Computed properties of Ba2Ca2TiRuO8 (Amm2)

This crystal was modelled from SrCaRuO4 (I4mm; itself made from Sr2RuO4 by substitution) by replacing Sr by Ba, then replacing 50% of the Ru by Ti in an ordered pattern.

How was it computed?
Structure relaxed by PBE in a DFT program. Relaxed separately: the machine-learned potential SevenNet-l3i5.

Computing times, on virtual CPUs of a shared Intel Xeon (Granite Rapids) server
Method | k-points | One run
PBE | 6×5×5 | 2.9 min on 1 CPU
r2SCAN | 6×5×5 | 4.5 min on 6 CPUs
HSE06 | 3×3×3 | 5.4 min on 2 CPUs
SevenNet-l3i5 | n/a | 1.2 s on 1 CPU
One run is the wall time to compute the 14-atom cell from scratch, at fixed geometry with those k-points, plus any analysis of its bands, orbitals and charges, which differs between methods.

A machine-learned potential finds that this structure, once disturbed, distorts and gains at least 8 meV per atom. The density of states is a broadened average over interpolated bands, and can be 20% or more from the value at the Fermi level itself. PBE often misses the gap of magnetic compounds like this one. Bulk Ba2Ca2TiRuO8 was computed with parallel spins. At its relaxed geometry under PBE, the lower of two antiparallel starts ends within 15 meV per magnetic atom, so the true order is left open.

Where are the atoms?
The crystal is orthorhombic (Amm2). Its primitive cell in fractional coordinates:
a, b, c = 5.611, 5.609, 6.932 Å; α, β, γ = 113.86°, 90°, 90°
O 0 0.837 0.674
O 0.5 0.3374 0.6748
O 0 0.1555 0.311
O 0.5 0.6545 0.3091
O 0.248 0.255 0.0159
O 0.752 0.7609 0.0159
O 0.248 0.7609 0.0159
O 0.752 0.255 0.0159
Ca 0 0.6393 0.2785
Ca 0.5 0.1349 0.2698
Ba 0 0.3524 0.7048
Ba 0.5 0.8513 0.7026
Ti 0 0.0051 0.0101
Ru 0.5 0.5007 0.0015

What does the calculation predict?
Method | Formation energy (eV/atom) | Spin moment per atom (μB) | Volume per atom (Å³) | Density of states within 0.4 eV of E_F (states/eV per atom)
PBE | −2.500 | 0.14 | 14.25 | 0.24
SevenNet-l3i5 | −2.481 | n/a | 14.41 | n/a

It has no band gap in PBE, and the states at the Fermi level are mainly Ru d and O p.

What is known of its stability?
At 0 K, SevenNet-l3i5 finds it unstable, with imaginary vibration at the zone centre (down to 125i cm⁻¹).